Monoclinic CaTlInBrCl3 from first principles

This crystal was derived from CaTl2Br4 (C2/m) by replacing 50% of the Tl by In in an ordered pattern, then replacing 75% of the Br by Cl in an ordered pattern.

r2SCAN: meta-GGA DFT (our DFT code), gave the structure
G0W0@HSE06: many-body GW (VASP), at the r2SCAN geometry

Computing times, on virtual CPUs of a shared AMD EPYC server
Method | k-points | One run
r2SCAN (our DFT code) | 7×7×7 | 2.2 min on 1 CPU
HSE06 (our DFT code) | 4×4×4 | 54 s on 2 CPUs
DD-RSH-CAM (our DFT code) | 4×4×4 | 1.9 min on 2 CPUs
G0W0@HSE06 (VASP) | 2×2×2 | not given
evGW0@r2SCAN (VASP) | 2×2×2 | not given
One run is the wall time to compute the 7-atom cell from scratch, at fixed geometry with those k-points, plus any analysis of its bands, orbitals and charges, which differs between methods. One run of DD-RSH-CAM (our DFT code) leaves out the run for its permittivity.

The G0W0@HSE06 gap is rough, as its basis and k-mesh aren't fully converged. Spin-orbit coupling is left out of the properties listed below, though the crystal holds Tl. The formation energy's elemental references include the Br2 molecule.

The crystal is monoclinic (Cm). Its primitive cell in JSON:
{"lattice_angstrom": [[0.0, -4.1514, 0.0], [-6.8761, 2.0757, -0.0664], [-2.9954, 2.0757, -8.006]], "species": ["Ca", "Cl", "Cl", "Cl", "Br", "In", "Tl"], "fractional": [[0.9915, 0.9878, 0.9952], [0.9727, 0.2694, 0.6761], [0.0282, 0.7378, 0.3185], [0.3504, 0.7618, 0.939], [0.6559, 0.2529, 0.059], [0.6377, 0.5811, 0.6943], [0.3636, 0.4093, 0.318]]}

Band gap (eV): r2SCAN gives 3.59, G0W0@HSE06 gives 5.11
Formation energy (eV/atom): r2SCAN gives −1.726
Volume per atom (Å³): r2SCAN gives 32.53
Harmonic-mean electron mass (m_e): r2SCAN gives 0.608

In r2SCAN the gap is indirect; the valence edge is mainly Cl p and In s; the conduction edge is mainly Tl p and In p. The self-consistent evGW0@r2SCAN in the program VASP gives a band gap of 5.16 eV. Local-orbital LDA in the program SIESTA disagrees on the volume per atom, giving 27.14 Å³.

At 0 K, r2SCAN finds a vibration that is very soft or unstable. Its r2SCAN energy of mixing from CaTlInBr4 and CaTlInCl4 in the Cm structure is +6 meV/atom.